TlSbTi2O6 (Amm2)

The starting structure is that of PbZrO3 (Amm2), with Zr replaced by Ti and Pb replaced by equal parts of Tl and Sb in one ordered arrangement.

We optimised the atoms and lattice with plane-wave PBEsol in VASP, keeping the symmetry. We then ran mBJ (VASP) on the result. For comparison we relaxed it with the machine-learned potential MACE-MPA-0.

Computing times, on virtual CPUs of a shared server
Method | k-points | One run
PBEsol (VASP) | 3×6×6 | 1.7 min on 1 CPU
mBJ (VASP) | 3×6×6 | 9.7 min on 1 CPU
MACE-MPA-0 | n/a | under 1 s on 1 CPU
One run is the wall time to compute the 10-atom cell from scratch, at fixed geometry with those k-points, plus any analysis of its bands, orbitals and charges, which differs between methods.

A machine-learned potential finds that this structure, once disturbed, distorts and gains at least 47 meV per atom. Spin-orbit coupling is left out of the properties listed below, though the crystal holds Sb and Tl.

Property | Method and value
Band gap (eV) | PBEsol gives 1.70, mBJ gives 1.79
Formation energy (eV/atom) | PBEsol gives −2.304, MACE-MPA-0 gives −2.354
Volume per atom (Å³) | PBEsol gives 12.55, MACE-MPA-0 gives 13.40
Harmonic-mean electron mass (m_e) | mBJ gives 1.643
Harmonic-mean hole mass (m_e) | PBEsol gives 0.59

In PBEsol the gap is indirect; the valence edge is mainly O p and Tl s; the conduction edge is mainly Ti d.

At 0 K, MACE-MPA-0 finds it unstable against strain.

data_TlSbTi2O6
_symmetry_space_group_name_H-M 'Amm2'
_symmetry_Int_Tables_number 38
_cell_length_a 7.666
_cell_length_b 5.601
_cell_length_c 5.848
_cell_angle_alpha 90
_cell_angle_beta 90
_cell_angle_gamma 90
loop_
_atom_site_label
_atom_site_fract_x
_atom_site_fract_y
_atom_site_fract_z
O1 0.2775 0.258 0.302
O2 0 0 0.5336
O3 0.5 0 0.5675
Ti1 0.2469 0 0.492
Sb1 0.5 0 0.914
Tl1 0 0 0.0071

Ti has 6 O at 1.84 to 2.28 Å; Tl has 7 O at 2.77 to 2.80 Å; Sb has 5 O at 2.03 to 2.28 Å.